Relaxed structures: Mg7In2

One point defect at a time was put into Mg7In2: Mg-on-In antisite; O interstitial; H interstitial. The perfect cell has 27 atoms. Its lattice was held, and the atoms relaxed.

A neutral Mg-on-In antisite in Mg7In2 (P-31m), 27-atom cell, relaxed in r2SCAN (VASP):
{"group": "R32", "cell": {"a": 9.564, "c": 23.234}, "sites": [["In", "6c", 0, 0, 0.1662], ["In", "9e", 0, 0.3239, 0.5], ["Mg", "3b", 0, 0, 0.5], ["Mg", "9e", 0, 0.6624, 0.5], ["Mg", "18f", 0.1085, 0.2216, 0.7231], ["Mg", "18f", 0.1095, 0.8875, 0.3884], ["Mg", "18f", 0.1107, 0.2224, 0.0558]]}

A neutral Mg-on-In antisite in Mg7In2 (P-31m), 27-atom cell, relaxed in PBEsol (VASP):
{"group": "R32", "cell": {"a": 9.541, "c": 23.266}, "sites": [["In", "6c", 0, 0, 0.1661], ["In", "9e", 0, 0.3242, 0.5], ["Mg", "3b", 0, 0, 0.5], ["Mg", "9e", 0, 0.6623, 0.5], ["Mg", "18f", 0.1086, 0.2217, 0.7232], ["Mg", "18f", 0.1095, 0.8875, 0.3885], ["Mg", "18f", 0.1107, 0.2224, 0.0559]]}

A neutral O interstitial in Mg7In2 (P-31m), 27-atom cell, relaxed in r2SCAN (VASP):
{"group": "R3m", "cell": {"a": 9.564, "c": 23.234}, "sites": [["In", "18c", 0.0001, 0.3358, 0.3418], ["Mg", "3a", 0, 0, 0.0089], ["Mg", "3a", 0, 0, 0.3409], ["Mg", "3a", 0, 0, 0.6762], ["Mg", "9b", 0.1077, 0.5539, 0.2331], ["Mg", "9b", 0.1092, 0.5546, 0.8977], ["Mg", "9b", 0.11, 0.555, 0.565], ["Mg", "9b", 0.2173, 0.1086, 0.7873], ["Mg", "9b", 0.2215, 0.443, 0.7866], ["Mg", "9b", 0.222, 0.4441, 0.1188], ["O", "3a", 0, 0, 0.4245]]}

A neutral O interstitial in Mg7In2 (P-31m), 27-atom cell, relaxed in PBEsol (VASP):
{"group": "R3m", "cell": {"a": 9.541, "c": 23.266}, "sites": [["In", "18c", 0.0001, 0.3355, 0.3418], ["Mg", "3a", 0, 0, 0.0088], ["Mg", "3a", 0, 0, 0.3412], ["Mg", "3a", 0, 0, 0.6762], ["Mg", "9b", 0.1084, 0.5542, 0.233], ["Mg", "9b", 0.1094, 0.5547, 0.8979], ["Mg", "9b", 0.1101, 0.5551, 0.5651], ["Mg", "9b", 0.218, 0.109, 0.787], ["Mg", "9b", 0.2211, 0.4423, 0.119], ["Mg", "9b", 0.2216, 0.4431, 0.7864], ["O", "3a", 0, 0, 0.4251]]}

A neutral H interstitial in Mg7In2 (P-31m), 27-atom cell, relaxed in r2SCAN (VASP):
{"group": "R3m", "cell": {"a": 9.564, "c": 23.234}, "sites": [["H", "3a", 0, 0, 0.4226], ["In", "18c", 0.0003, 0.3335, 0.6756], ["Mg", "3a", 0, 0, 0.0091], ["Mg", "3a", 0, 0, 0.3389], ["Mg", "3a", 0, 0, 0.6762], ["Mg", "9b", 0.1094, 0.5547, 0.2318], ["Mg", "9b", 0.1098, 0.5549, 0.8976], ["Mg", "9b", 0.1104, 0.5552, 0.5652], ["Mg", "9b", 0.2199, 0.4398, 0.12], ["Mg", "9b", 0.2214, 0.4428, 0.7868], ["Mg", "9b", 0.2215, 0.1107, 0.7875]]}

A neutral H interstitial in Mg7In2 (P-31m), 27-atom cell, relaxed in PBEsol (VASP):
{"group": "R3m", "cell": {"a": 9.541, "c": 23.266}, "sites": [["H", "3a", 0, 0, 0.4231], ["In", "18c", 0.0002, 0.3334, 0.6756], ["Mg", "3a", 0, 0, 0.0091], ["Mg", "3a", 0, 0, 0.3389], ["Mg", "3a", 0, 0, 0.6761], ["Mg", "9b", 0.1098, 0.5549, 0.2318], ["Mg", "9b", 0.1099, 0.5549, 0.8978], ["Mg", "9b", 0.1107, 0.5553, 0.5653], ["Mg", "9b", 0.2192, 0.4384, 0.12], ["Mg", "9b", 0.2215, 0.443, 0.7866], ["Mg", "9b", 0.2217, 0.1108, 0.7872]]}
